Relaxed structures: SiGe

In SiGe, one Ge atom in 24 was replaced by C or P. All runs used one cell of 48 atoms, in which the atoms and the lattice relaxed.

C substituting for Ge in SiGe (P63mc), 1 in 24, relaxed in r2SCAN (VASP):
{"group": "R3", "cell": {"a": 13.389, "c": 19.178}, "sites": [["C", "3a", 0, 0, 0.1667], ["Ge", "3a", 0, 0, 0.5001], ["Ge", "3a", 0, 0, 0.8314], ["Ge", "9b", 0.0003, 0.5022, 0.1672], ["Ge", "9b", 0.0007, 0.8328, 0.6666], ["Ge", "9b", 0.0014, 0.3341, 0.3341], ["Ge", "9b", 0.0081, 0.5032, 0.832], ["Ge", "9b", 0.1622, 0.1616, 0.0048], ["Ge", "9b", 0.1637, 0.1634, 0.3287], ["Ge", "9b", 0.1704, 0.3417, 0.8354], ["Si", "3a", 0, 0, 0.2726], ["Si", "3a", 0, 0, 0.6252], ["Si", "3a", 0, 0, 0.9555], ["Si", "9b", 0.0021, 0.3347, 0.4589], ["Si", "9b", 0.0027, 0.5012, 0.6272], ["Si", "9b", 0.0038, 0.8313, 0.7912], ["Si", "9b", 0.1409, 0.1405, 0.1317], ["Si", "9b", 0.1666, 0.8328, 0.2902], ["Si", "9b", 0.167, 0.6699, 0.122], ["Si", "9b", 0.1672, 0.8317, 0.6261]]}

C substituting for Ge in SiGe (P63mc), 1 in 24, relaxed in PBEsol (GPAW):
{"group": "R3", "cell": {"a": 13.416, "c": 19.202}, "sites": [["C", "3a", 0, 0, 0.1668], ["Ge", "3a", 0, 0, 0.5001], ["Ge", "3a", 0, 0, 0.831], ["Ge", "9b", 0.0003, 0.5024, 0.1672], ["Ge", "9b", 0.0008, 0.8328, 0.6666], ["Ge", "9b", 0.0016, 0.3341, 0.334], ["Ge", "9b", 0.0085, 0.5035, 0.8316], ["Ge", "9b", 0.162, 0.1612, 0.0054], ["Ge", "9b", 0.1632, 0.163, 0.3283], ["Ge", "9b", 0.1708, 0.3423, 0.8357], ["Si", "3a", 0, 0, 0.2718], ["Si", "3a", 0, 0, 0.6253], ["Si", "3a", 0, 0, 0.9552], ["Si", "9b", 0.0024, 0.3349, 0.459], ["Si", "9b", 0.003, 0.5016, 0.6276], ["Si", "9b", 0.0042, 0.8311, 0.7912], ["Si", "9b", 0.14, 0.1394, 0.1322], ["Si", "9b", 0.1666, 0.8327, 0.2899], ["Si", "9b", 0.1671, 0.6701, 0.1217], ["Si", "9b", 0.1673, 0.8315, 0.6262]]}

C substituting for Ge in SiGe (P63mc), 1 in 24, relaxed in PBE (CP2K):
{"group": "R3", "cell": {"a": 13.552, "c": 19.401}, "sites": [["C", "3a", 0, 0, 0.1667], ["Ge", "3a", 0, 0, 0.5001], ["Ge", "3a", 0, 0, 0.8312], ["Ge", "9b", 0.0002, 0.5022, 0.1672], ["Ge", "9b", 0.0008, 0.8328, 0.6666], ["Ge", "9b", 0.0014, 0.3341, 0.334], ["Ge", "9b", 0.0083, 0.5031, 0.8319], ["Ge", "9b", 0.1619, 0.1612, 0.0049], ["Ge", "9b", 0.1638, 0.1635, 0.3284], ["Ge", "9b", 0.1703, 0.3419, 0.8355], ["Si", "3a", 0, 0, 0.2719], ["Si", "3a", 0, 0, 0.6253], ["Si", "3a", 0, 0, 0.9553], ["Si", "9b", 0.0022, 0.3348, 0.4589], ["Si", "9b", 0.0028, 0.5013, 0.6274], ["Si", "9b", 0.004, 0.8311, 0.7912], ["Si", "9b", 0.1399, 0.1394, 0.1321], ["Si", "9b", 0.1666, 0.8327, 0.2902], ["Si", "9b", 0.167, 0.67, 0.1219], ["Si", "9b", 0.1673, 0.8316, 0.6262]]}

P substituting for Ge in SiGe (P63mc), 1 in 24, relaxed in r2SCAN (VASP):
{"group": "R3", "cell": {"a": 13.539, "c": 19.201}, "sites": [["Ge", "3a", 0, 0, 0.4997], ["Ge", "3a", 0, 0, 0.8325], ["Ge", "9b", 0, 0.5009, "1/6"], ["Ge", "9b", 0.0002, 0.8327, 0.3315], ["Ge", "9b", 0.0004, 0.8336, 0.6665], ["Ge", "9b", 0.0008, 0.334, 0.3334], ["Ge", "9b", 0.0009, 0.499, 0.833], ["Ge", "9b", 0.1654, 0.1649, 0.0006], ["Ge", "9b", 0.1659, 0.3342, 0.8343], ["P", "3a", 0, 0, 0.1664], ["Si", "3a", 0, 0, 0.2893], ["Si", "3a", 0, 0, 0.6251], ["Si", "3a", 0, 0, 0.9576], ["Si", "9b", 0.0009, 0.8327, 0.7916], ["Si", "9b", 0.0012, 0.4999, 0.6262], ["Si", "9b", 0.0014, 0.3339, 0.4585], ["Si", "9b", 0.1637, 0.1635, 0.1265], ["Si", "9b", 0.1666, 0.8332, 0.6255], ["Si", "9b", 0.1668, 0.6673, 0.1241], ["Si", "9b", 0.1671, 0.3344, 0.2915]]}

P substituting for Ge in SiGe (P63mc), 1 in 24, relaxed in PBEsol (GPAW):
{"group": "R3", "cell": {"a": 13.571, "c": 19.218}, "sites": [["Ge", "3a", 0, 0, 0.333], ["Ge", "3a", 0, 0, 0.6656], ["Ge", "9b", 0, 0.5011, 0], ["Ge", "9b", 0.0003, 0.8327, 0.1646], ["Ge", "9b", 0.0005, 0.8336, 0.4998], ["Ge", "9b", 0.0009, 0.3341, 0.1666], ["Ge", "9b", 0.001, 0.499, 0.6661], ["Ge", "9b", 0.1654, 0.1647, 0.834], ["Ge", "9b", 0.1659, 0.3344, 0.6678], ["P", "3a", 0, 0, 0.9997], ["Si", "3a", 0, 0, 0.1224], ["Si", "3a", 0, 0, 0.4586], ["Si", "3a", 0, 0, 0.7908], ["Si", "9b", 0.0011, 0.8326, 0.625], ["Si", "9b", 0.0014, 0.5, 0.4598], ["Si", "9b", 0.0016, 0.334, 0.2919], ["Si", "9b", 0.1633, 0.163, 0.9601], ["Si", "9b", 0.1666, 0.8331, 0.4589], ["Si", "9b", 0.1668, 0.6673, 0.9573], ["Si", "9b", 0.1672, 0.3346, 0.1248]]}

P substituting for Ge in SiGe (P63mc), 1 in 24, relaxed in PBE (CP2K):
{"group": "R3", "cell": {"a": 13.706, "c": 19.42}, "sites": [["Ge", "3a", 0, 0, 0.3331], ["Ge", "3a", 0, 0, 0.6657], ["Ge", "9b", 0, 0.501, 0], ["Ge", "9b", 0.0002, 0.8326, 0.1646], ["Ge", "9b", 0.0005, 0.8336, 0.4998], ["Ge", "9b", 0.0008, 0.3341, 0.1667], ["Ge", "9b", 0.001, 0.4989, 0.6663], ["Ge", "9b", 0.1653, 0.1646, 0.8339], ["Ge", "9b", 0.1658, 0.3343, 0.6677], ["P", "3a", 0, 0, 0.9998], ["Si", "3a", 0, 0, 0.1223], ["Si", "3a", 0, 0, 0.4586], ["Si", "3a", 0, 0, 0.7909], ["Si", "9b", 0.001, 0.8326, 0.625], ["Si", "9b", 0.0013, 0.4999, 0.4597], ["Si", "9b", 0.0015, 0.3339, 0.2918], ["Si", "9b", 0.1632, 0.1629, 0.96], ["Si", "9b", 0.1666, 0.8331, 0.4589], ["Si", "9b", 0.1668, 0.6673, 0.9573], ["Si", "9b", 0.1671, 0.3345, 0.1248]]}
